Relaxed structures: NaH3O2

One point defect at a time was put into NaH3O2: H vacancy (site 3 of 3); O vacancy (3-fold site); Na vacancy. The perfect cell has 48 atoms. Its lattice was held, and the atoms relaxed.

NaH3O2 (Pbca), relaxed in rVV10:
{"group": "Pbca", "cell": {"a": 6.146, "b": 6.178, "c": 11.436}, "sites": [["H", "8c", 0.0648, 0.6279, 0.2921], ["H", "8c", 0.0663, 0.097, 0.6317], ["H", "8c", 0.2246, 0.0728, 0.1353], ["Na", "8c", 0.1409, 0.1939, 0.9402], ["O", "8c", 0.0345, 0.6491, 0.3758], ["O", "8c", 0.1115, 0.5606, 0.1277]]}

NaH3O2 (Pbca), relaxed in r2SCAN+D3(BJ):
{"group": "Pbca", "cell": {"a": 5.877, "b": 11.221, "c": 6.175}, "sites": [["H", "8c", 0.0497, 0.6339, 0.7092], ["H", "8c", 0.1153, 0.1312, 0.5732], ["H", "8c", 0.1184, 0.7161, 0.4243], ["Na", "8c", 0.2161, 0.0543, 0.1386], ["O", "8c", 0.0401, 0.613, 0.867], ["O", "8c", 0.1349, 0.6322, 0.4572]]}

A neutral H vacancy (site 3 of 3) in NaH3O2 (Pbca), 48-atom cell, spin-polarized, relaxed in rVV10:
47
Lattice="0 0 6.1461 6.1783 0 0 0 11.4362 0" pbc="T T T"
O 5.245 10.052 0.142
O 3.967 4.287 0.237
H 0.596 7.248 0.34
H 5.382 9.093 0.315
H 2.48 1.494 0.438
H 3.852 3.332 0.441
O 5.787 7.243 0.587
O 3.453 1.429 0.721
Na 1.867 5.097 0.897
Na 1.187 10.735 0.859
H 0.47 1.559 1.428
H 3.124 7.281 1.484
H 5.709 7.298 1.584
H 3.532 1.535 1.727
Na 4.815 5.112 2.245
Na 4.264 10.763 2.162
O 0.391 1.481 2.435
O 3.043 7.002 2.431
H 5.593 1.509 2.701
H 0.709 3.442 2.689
H 2.393 8.97 2.657
O 2.171 9.914 2.822
O 0.829 4.397 2.89
O 4.009 1.395 3.308
O 5.302 7.161 3.257
H 5.248 8.141 3.386
H 0.586 9.842 3.413
H 3.852 2.348 3.498
H 2.426 4.193 3.546
O 5.787 9.916 3.675
O 3.396 4.184 3.818
Na 1.301 6.462 3.868
Na 1.896 0.649 3.976
H 2.621 9.853 4.427
H 0.403 4.222 4.499
H 5.704 9.895 4.686
H 3.477 4.122 4.832
Na 4.257 6.37 5.208
Na 4.985 0.737 5.308
O 2.698 10.001 5.427
O 0.35 4.248 5.511
H 3.675 9.967 5.697
H 0.799 2.38 5.778
H 5.558 4.209 5.796
H 2.305 8.11 5.806
O 2.168 7.143 5.923
O 0.929 1.423 5.967

A neutral H vacancy (site 3 of 3) in NaH3O2 (Pbca), 48-atom cell, spin-polarized, relaxed in r2SCAN+D3(BJ):
47
Lattice="0 0 6.1749 5.8772 0 0 0 11.2213 0" pbc="T T T"
O 5.068 9.766 0.222
O 3.733 4.112 0.291
H 2.247 1.457 0.442
H 0.709 7.098 0.423
H 5.187 8.823 0.411
H 3.642 3.172 0.503
O 5.636 6.948 0.747
O 3.155 1.244 0.818
Na 1.688 5.046 0.857
Na 1.253 10.597 0.859
H 0.294 1.514 1.291
H 3.069 7.183 1.473
H 5.564 7.145 1.713
H 3.214 1.492 1.79
Na 4.177 10.622 2.197
O 0.244 1.29 2.268
Na 4.544 5.048 2.26
O 2.941 6.859 2.389
H 5.202 1.476 2.631
H 0.669 3.271 2.603
H 2.331 8.76 2.651
O 0.77 4.208 2.824
O 2.135 9.696 2.814
O 3.725 1.465 3.342
O 5.07 7.076 3.337
H 4.961 8.034 3.463
H 0.642 9.681 3.493
H 3.619 2.405 3.552
H 2.244 4.124 3.58
O 5.595 9.879 3.84
Na 1.663 0.584 3.936
O 3.164 4.283 3.947
Na 1.337 6.257 3.933
H 0.277 4.149 4.39
H 2.613 9.701 4.379
H 5.545 9.7 4.826
H 3.214 4.061 4.926
Na 4.599 0.617 5.312
Na 4.188 6.184 5.296
O 0.235 4.364 5.369
O 2.67 9.94 5.353
H 0.698 2.422 5.693
H 5.205 4.141 5.748
H 3.595 9.76 5.71
H 2.268 8.018 5.781
O 0.785 1.48 5.896
O 2.158 7.069 5.941

A neutral O vacancy (3-fold site) in NaH3O2 (Pbca), 48-atom cell, relaxed in rVV10:
47
Lattice="0 0 6.1461 6.1783 0 0 0 11.4362 0" pbc="T T T"
O 3.969 4.292 0.247
O 5.246 10.042 0.311
H 3.02 1.466 0.436
H 0.58 7.245 0.431
H 3.857 3.353 0.478
H 5.376 9.085 0.498
O 5.786 7.193 0.707
Na 1.849 5.056 0.871
Na 1.191 10.852 0.921
H 3.534 1.469 1.001
H 0.453 1.557 1.291
H 2.622 7.284 1.406
H 5.712 7.262 1.717
Na 4.962 5.03 2.238
O 0.395 1.478 2.31
Na 4.282 10.71 2.327
O 2.693 7.199 2.413
H 5.6 1.472 2.611
H 0.767 3.324 2.643
H 3.668 7.229 2.688
H 2.269 9.078 2.739
O 0.899 4.279 2.849
O 2.141 10.033 2.936
O 4.076 1.334 3.295
H 3.89 2.294 3.328
O 5.242 7.121 3.298
H 2.45 4.192 3.464
H 5.39 8.072 3.503
H 0.612 9.921 3.554
O 3.424 4.248 3.747
O 5.813 9.917 3.845
Na 1.893 0.774 3.903
Na 1.189 6.396 3.965
H 0.423 4.187 4.427
H 2.633 9.955 4.536
H 3.493 4.124 4.742
H 5.757 9.843 4.849
Na 4.996 0.585 5.206
Na 4.28 6.393 5.298
O 0.346 4.349 5.428
O 2.73 10.063 5.54
H 0.778 2.377 5.7
H 5.569 4.231 5.717
H 2.295 8.119 5.779
H 3.699 9.952 5.815
O 0.799 1.411 5.859
O 2.167 7.161 5.952

A neutral O vacancy (3-fold site) in NaH3O2 (Pbca), 48-atom cell, relaxed in r2SCAN+D3(BJ):
47
Lattice="0 0 6.1749 5.8772 0 0 0 11.2213 0" pbc="T T T"
O 3.696 4.143 0.307
O 5.045 9.756 0.346
H 2.789 1.372 0.513
H 0.65 7.109 0.47
H 5.136 8.813 0.546
H 3.58 3.232 0.588
O 5.614 6.903 0.835
Na 1.628 5.022 0.867
Na 1.218 10.678 0.889
H 3.271 1.356 1.098
H 0.314 1.487 1.228
H 2.619 7.139 1.316
H 5.559 7.117 1.816
O 0.256 1.28 2.222
Na 4.591 5.01 2.271
O 2.668 6.916 2.293
Na 4.222 10.572 2.353
H 5.202 1.436 2.595
H 0.669 3.178 2.604
H 3.588 7.098 2.658
H 2.224 8.829 2.669
O 0.772 4.116 2.827
O 2.132 9.77 2.877
O 3.795 1.389 3.328
H 3.627 2.337 3.39
O 5.062 7.083 3.364
H 2.221 4.126 3.531
H 5.185 8.019 3.583
H 0.71 9.744 3.599
Na 1.677 0.693 3.912
O 3.134 4.34 3.909
Na 1.252 6.216 3.965
O 5.655 9.883 3.969
H 0.269 4.104 4.388
H 2.64 9.79 4.464
H 3.191 4.067 4.864
H 5.614 9.679 4.945
Na 4.618 0.546 5.237
O 0.202 4.386 5.35
Na 4.187 6.208 5.337
O 2.719 10.048 5.43
H 0.706 2.379 5.707
H 5.191 4.13 5.73
H 2.23 8.057 5.729
H 3.619 9.778 5.806
O 0.68 1.428 5.863
O 2.131 7.115 5.924

A neutral Na vacancy in NaH3O2 (Pbca), 48-atom cell, spin-polarized, relaxed in rVV10:
47
Lattice="0 0 6.1461 6.1783 0 0 0 11.4362 0" pbc="T T T"
O 4.043 4.215 0.153
O 5.248 9.996 0.212
H 3.896 3.251 0.31
H 2.466 1.469 0.389
H 5.362 9.031 0.385
H 0.603 7.261 0.481
O 3.439 1.393 0.663
Na 1.964 5.017 0.821
O 5.816 7.231 0.797
Na 1.193 10.729 0.851
H 0.441 1.551 1.372
H 2.663 7.267 1.49
H 3.527 1.506 1.668
H 5.821 7.408 1.79
Na 4.975 5.164 2.086
Na 4.269 10.73 2.2
O 0.364 1.491 2.379
O 2.702 7.148 2.482
H 5.565 1.504 2.649
H 0.749 3.384 2.637
H 2.261 9.052 2.71
O 0.914 4.339 2.813
H 3.656 7.227 2.798
O 2.143 10.014 2.873
O 4 1.387 3.256
O 5.282 7.244 3.316
H 3.874 2.352 3.428
H 2.551 4.201 3.414
H 0.579 9.95 3.504
O 3.532 4.165 3.63
H 5.362 8.189 3.595
O 5.786 10.008 3.789
Na 1.878 0.7 3.912
Na 1.157 6.36 4.022
H 0.455 4.17 4.428
H 2.63 9.854 4.472
H 3.652 4.269 4.626
H 5.711 9.909 4.802
Na 4.972 0.68 5.256
O 0.394 4.235 5.435
O 2.712 9.878 5.481
H 0.774 2.359 5.735
H 5.59 4.274 5.684
H 3.691 9.881 5.747
H 2.361 8.069 5.766
O 0.906 1.401 5.919
O 2.06 7.155 6.002
